Al3AsSb2 (Imm2)

The starting structure is that of AlSb (F-43m), with 1/3 of the Sb replaced by As in one ordered arrangement.

Method
We optimised the atoms and lattice with plane-wave PBE in VASP, keeping the symmetry. We then ran G0W0@PBE (VASP) and MS2 (GPAW) on the result. For comparison we relaxed it with the machine-learned potential PET-MAD-S 1.6.

Computing times, on virtual CPUs of a shared server
Method | k-points | One run
PBE (VASP) | 6×6×6 | not given
MS2 (GPAW) | 6×6×6 | 4.4 min on 4 CPUs
PBE0@PBE (GPAW) | 3×3×3 | 1.7 min on 2 CPUs
G0W0@PBE (VASP) | 3×3×3 | not given
PET-MAD-S 1.6 | n/a | under 1 s on 1 CPU
One run is the wall time to compute the 6-atom cell from scratch, at fixed geometry with those k-points, plus any analysis of its bands, orbitals and charges, which differs between methods.

The G0W0@PBE k-mesh misses a band edge, which was reached by a step of 0.14 eV along the PBE bands.

Structure
The crystal is orthorhombic (Imm2). Its primitive cell in POSCAR format:
Al3AsSb2
1.0
0 -4.2918 0
0 0 6.0556
-6.432 2.1459 3.0278
Al As Sb
3 1 2
Direct
0 0.0231 0
0.6572 0.3311 0.3144
0.3428 0.6455 0.6856
0.5 0.2477 0
0.1653 0.586 0.3307
0.8347 0.9167 0.6693

Properties
Property | Method and value
Band gap (eV) | PBE gives 1.01, G0W0@PBE gives 1.69, MS2 gives 1.43
Formation energy (eV/atom) | PBE gives −0.255, PET-MAD-S 1.6 gives −0.359
Volume per atom (Å³) | PBE gives 27.86, PET-MAD-S 1.6 gives 27.20
Bulk modulus (GPa) | PBE gives 54, PET-MAD-S 1.6 gives 55
Harmonic-mean hole mass (m_e) | PBE gives 0.18
Shear modulus (GPa) | PBE gives 32, PET-MAD-S 1.6 gives 32

In PBE the gap is direct; the valence edge is mainly Sb p; the conduction edge is mainly Al s and As s. The hybrid PBE0@PBE in the program GPAW disagrees on the band gap, giving 2.34 eV.

Stability
At 0 K, PBE finds no imaginary vibration at the zone centre.